Crystal record: ZrTiCl6 (Fm-3m)

This crystal was modelled from ZrTiF6 (Fm-3m) by replacing F by Cl.

The geometry is from r2SCAN (VASP, 520 eV cutoff) under symmetry constraints. Values from PBEsol (VASP), the machine-learned potential SevenNet-0 and mBEEF (VASP) follow a separate relaxation.

Computing times, on virtual CPUs of a shared Intel Xeon server
Method | k-points | One run
r2SCAN (VASP) | 6×6×6 | not given
r2SCAN (GPAW) | 6×6×6 | 3.9 min on 8 CPUs
PBEsol (VASP) | 6×6×6 | not given
mBEEF (VASP) | 6×6×6 | not given
SCAN (VASP) | 6×6×6 | not given
SevenNet-0 | n/a | under 1 s on 1 CPU
PBEsol+DMFT (w2dynamics) | 6×6×6 | not given
One run is the wall time to compute the 8-atom cell from scratch, at fixed geometry with those k-points, plus any analysis of its bands, orbitals and charges, which differs between methods. DMFT's k-points and times are for primitive cells, which can have fewer atoms, and one run covers its bands and all the iterations of its loop.

A machine-learned potential finds that this structure, once disturbed, distorts and gains at least 34 meV per atom. r2SCAN tends to overstate a metal's moments. r2SCAN often misses the gap of magnetic compounds like this one. mBEEF is a meta-GGA that was fitted to molecules, solids and adsorption together. The density of states is a broadened average over interpolated bands, and can be 20% or more from the value at the Fermi level itself. The spins were started parallel, and another order may lie lower.

Cubic, Fm-3m (No. 225), with a = 9.893 Å
Cl 24e (0, 0, 0.250)
Ti 4b (0, 0, 1/2)
Zr 4a (0, 0, 0)

Property | Method and value
Formation energy (eV/atom) | r2SCAN gives −1.866, PBEsol gives −1.635, SevenNet-0 gives −1.614, mBEEF gives −1.847
Spin moment per atom (μB) | r2SCAN gives 0.25, PBEsol gives 0.22, mBEEF gives 0.25
Volume per atom (Å³) | r2SCAN gives 30.25, PBEsol gives 28.96, SevenNet-0 gives 30.31, mBEEF gives 30.71
Bulk modulus (GPa) | r2SCAN gives 44, PBEsol gives 39, SevenNet-0 gives 35
Density of states at E_F (states/eV per atom) | r2SCAN gives 0.57, PBEsol gives 0.62, mBEEF gives 0.64
Shear modulus (GPa) | r2SCAN gives 25, PBEsol gives 25, SevenNet-0 gives 18

It has no band gap in r2SCAN, and the states at the Fermi level are mainly Ti d. The hybrid HSE06 in the program VASP has no result, as it failed a test of convergence. Dynamical mean-field theory (PBEsol+DMFT in w2dynamics; U = 4.6 eV and J = 0.57 eV on Ti d; a static U of 4 eV on Cl p) describes the paramagnet at 600 K. Such results depend on U and J, and a gap is typically 0.6 eV off. The paramagnet is an insulator, whose states are 84% Ti d just below the gap and 66% just above. It has a gap of about 1.1 eV and unscreened d moments of up to 1.9 μB.

At 0 K, r2SCAN in the program GPAW finds a vibration that is very soft or unstable.